Crystal record: HfSn2N4 (Pm)

This crystal was modelled from GeSi2N4 (Pm; itself made from Si3N4 by substitution) by replacing Si by Sn, then replacing Ge by Hf.

PBEsol: plane-wave DFT (our DFT code), gave the structure
HSE06: hybrid DFT (our DFT code), at the PBEsol geometry
PET-MAD-S 1.6: machine-learned potential, relaxed for itself

Computing times, on virtual CPUs of a shared Intel Xeon (Granite Rapids) server
Method | k-points | One run
PBEsol (our DFT code) | 4×8×4 | 2.4 min on 2 CPUs
r2SCAN (our DFT code) | 4×8×4 | 2.3 min on 1 CPU
HSE06 (our DFT code) | 2×4×2 | 3.9 min on 2 CPUs
PET-MAD-S 1.6 | n/a | under 1 s on 1 CPU
One run is the wall time to compute the 14-atom cell from scratch, at fixed geometry with those k-points, plus any analysis of its bands, orbitals and charges, which differs between methods.

An atom moved by 1.0 Å as the cell relaxed, so its bonds may not be those that it was built with.

The crystal is monoclinic, Pm (No. 6), with a = 8.392 Å, b = 3.469 Å, c = 8.692 Å, β = 117.0°. Its sites are N 1a (0.703, 0, 0.339), 1b (0.301, 1/2, 0.661), 1a (0.377, 0, 0.358), 1b (0.340, 1/2, 0.020), 1b (0.009, 1/2, 0.255), 1a (0.988, 0, 0.727), 1b (0.648, 1/2, 0.658), 1a (0.633, 0, 0.991); Sn 1b (0.131, 1/2, 0.771), 1b (0.283, 1/2, 0.420), 1a (0.868, 0, 0.229), 1b (0.560, 1/2, 0.843); Hf 1a (0.444, 0, 0.150), 1a (0.713, 0, 0.577). Hf has 5 N at 2.02 to 2.59 Å; Sn has 4 N at 2.01 to 2.11 Å.

At 0 K, PET-MAD-S 1.6 finds a vibration that is very soft or unstable.

Property | Method and value
Band gap (eV) | PBEsol gives 0.71, HSE06 gives 1.82
Formation energy (eV/atom) | PBEsol gives −0.357, PET-MAD-S 1.6 gives −0.441
Volume per atom (Å³) | PBEsol gives 16.11, PET-MAD-S 1.6 gives 16.30
Harmonic-mean electron mass (m_e) | PBEsol gives 0.224

In PBEsol the gap is nearly direct; the valence edge is mainly N p; the conduction edge is mainly Sn s and N s. In VASP, PBEsol gives a formation energy of −0.414 eV/atom.